Relaxed structures: GaPO4

In GaPO4, every P atom was replaced by As or Sb. Each began in the structure of GaPO4, and the atoms and the lattice relaxed within its symmetry.

GaPO4 (C2221), relaxed in HSE06 (our DFT code):
{"group": "C222_1", "cell": {"a": 7.105, "b": 7.13, "c": 7.035}, "sites": [["Ga", "4a", 0.1932, 0, 0.5], ["O", "8c", 0.0382, 0.1903, 0.5734], ["O", "8c", 0.1708, 0.4334, 0.7919], ["P", "4b", 0, 0.3094, 0.75]]}

GaPO4 (C2221), relaxed in AM05 (VASP):
{"group": "C222_1", "cell": {"a": 7.101, "b": 7.131, "c": 7.04}, "sites": [["Ga", "4a", 0.1927, 0, 0.5], ["O", "8c", 0.0367, 0.1907, 0.5715], ["O", "8c", 0.1723, 0.4347, 0.7906], ["P", "4b", 0, 0.3097, 0.75]]}

GaPO4 (C2221), relaxed in vdW-DF2 (VASP):
{"group": "C222_1", "cell": {"a": 7.054, "b": 7.1, "c": 6.974}, "sites": [["Ga", "4a", 0.1813, 0, 0.5], ["O", "8c", 0.0215, 0.2014, 0.5649], ["O", "8c", 0.1786, 0.4481, 0.7776], ["P", "4b", 0, 0.3222, 0.75]]}

GaPO4 (C2221), relaxed in r2SCAN+rVV10 (our DFT code):
{"group": "C222_1", "cell": {"a": 6.837, "b": 6.887, "c": 6.746}, "sites": [["Ga", "4a", 0.1766, 0, 0.5], ["O", "8c", 0.0187, 0.2046, 0.5611], ["O", "8c", 0.1822, 0.4556, 0.7756], ["P", "4b", 0, 0.3278, 0.75]]}

GaPO4 (C2221), relaxed in PBE0 (our DFT code):
{"group": "C222_1", "cell": {"a": 7.103, "b": 7.129, "c": 7.034}, "sites": [["Ga", "4a", 0.1931, 0, 0.5], ["O", "8c", 0.0382, 0.1904, 0.5734], ["O", "8c", 0.1708, 0.4336, 0.7919], ["P", "4b", 0, 0.3095, 0.75]]}

GaAsO4 (C2221), relaxed in PBEsol (our DFT code):
{"group": "C222_1", "cell": {"a": 7.066, "b": 7.073, "c": 7.223}, "sites": [["As", "4a", 0.173, 0.5, 0.5], ["Ga", "4b", 0, 0.1785, 0.25], ["O", "8c", 0.0335, 0.3076, 0.4679], ["O", "8c", 0.2014, 0.0217, 0.1987]]}

GaAsO4 (C2221), relaxed in AM05 (VASP):
{"group": "C222_1", "cell": {"a": 7.188, "b": 7.189, "c": 7.306}, "sites": [["As", "4b", 0, 0.321, 0.75], ["Ga", "4a", 0.1832, 0, 0.5], ["O", "8c", 0.0285, 0.1964, 0.5538], ["O", "8c", 0.1888, 0.4597, 0.7869]]}

GaAsO4 (C2221), relaxed in vdW-DF2 (VASP):
{"group": "C222_1", "cell": {"a": 7.156, "b": 7.197, "c": 7.325}, "sites": [["As", "4b", 0, 0.3331, 0.75], ["Ga", "4a", 0.1713, 0, 0.5], ["O", "8c", 0.0152, 0.2068, 0.5474], ["O", "8c", 0.1968, 0.4729, 0.7778]]}

GaAsO4 (C2221), relaxed in r2SCAN+rVV10 (our DFT code):
{"group": "C222_1", "cell": {"a": 6.889, "b": 6.954, "c": 7.028}, "sites": [["As", "4b", 0, 0.3373, 0.75], ["Ga", "4a", 0.1671, 0, 0.5], ["O", "8c", 0.0131, 0.2095, 0.5467], ["O", "8c", 0.1985, 0.4762, 0.7763]]}

GaAsO4 (C2221), relaxed in PBE0 (our DFT code):
{"group": "C222_1", "cell": {"a": 7.227, "b": 7.232, "c": 7.264}, "sites": [["As", "4b", 0, 0.3187, 0.75], ["Ga", "4a", 0.1849, 0, 0.5], ["O", "8c", 0.0331, 0.194, 0.5585], ["O", "8c", 0.1842, 0.4538, 0.79]]}

GaAsO4 (C2221), held on the lattice of GaPO4, relaxed in HSE06 (our DFT code):
{"group": "C222_1", "cell": {"a": 7.106, "b": 7.133, "c": 7.034}, "sites": [["As", "4b", 0, 0.3276, 0.75], ["Ga", "4a", 0.1755, 0, 0.5], ["O", "8c", 0.0234, 0.2005, 0.5511], ["O", "8c", 0.1895, 0.4638, 0.7822]]}

GaAsO4 (C2221), held on the lattice of GaPO4, relaxed in PBEsol (our DFT code):
{"group": "C222_1", "cell": {"a": 7.004, "b": 7.03, "c": 6.954}, "sites": [["As", "4b", 0, 0.3338, 0.75], ["Ga", "4a", 0.1702, 0, 0.5], ["O", "8c", 0.0141, 0.2058, 0.544], ["O", "8c", 0.1959, 0.4733, 0.775]]}

GaAsO4 (C2221), held on the lattice of GaPO4, relaxed in r2SCAN (our DFT code):
{"group": "C222_1", "cell": {"a": 6.961, "b": 6.988, "c": 6.886}, "sites": [["As", "4b", 0, 0.3373, 0.75], ["Ga", "4a", "1/6", 0, 0.5], ["O", "8c", 0.0132, 0.2081, 0.5441], ["O", "8c", 0.1963, 0.4756, 0.7746]]}

GaAsO4 (C2221), held on the lattice of GaPO4, relaxed in AM05 (VASP):
{"group": "C222_1", "cell": {"a": 7.101, "b": 7.131, "c": 7.041}, "sites": [["As", "4b", 0, 0.3286, 0.75], ["Ga", "4a", 0.1745, 0, 0.5], ["O", "8c", 0.02, 0.2014, 0.5463], ["O", "8c", 0.1929, 0.4677, 0.7794]]}

GaAsO4 (C2221), held on the lattice of GaPO4, relaxed in vdW-DF2 (VASP):
{"group": "C222_1", "cell": {"a": 7.055, "b": 7.1, "c": 6.974}, "sites": [["As", "4b", 0, 0.3434, 0.75], ["Ga", "4a", 0.1597, 0, 0.5], ["O", "8c", 0.005, 0.2135, 0.5381], ["O", "8c", 0.2018, 0.4828, 0.7686]]}

GaAsO4 (C2221), held on the lattice of GaPO4, relaxed in r2SCAN+rVV10 (our DFT code):
{"group": "C222_1", "cell": {"a": 6.838, "b": 6.886, "c": 6.745}, "sites": [["As", "4b", 0, 0.3449, 0.75], ["Ga", "4a", 0.1589, 0, 0.5], ["O", "8c", 0.0058, 0.2142, 0.5389], ["O", "8c", 0.2017, 0.4836, 0.7688]]}

GaAsO4 (C2221), held on the lattice of GaPO4, relaxed in PBE0 (our DFT code):
{"group": "C222_1", "cell": {"a": 7.103, "b": 7.129, "c": 7.033}, "sites": [["As", "4b", 0, 0.3278, 0.75], ["Ga", "4a", 0.1754, 0, 0.5], ["O", "8c", 0.0233, 0.2006, 0.5511], ["O", "8c", 0.1896, 0.464, 0.7822]]}
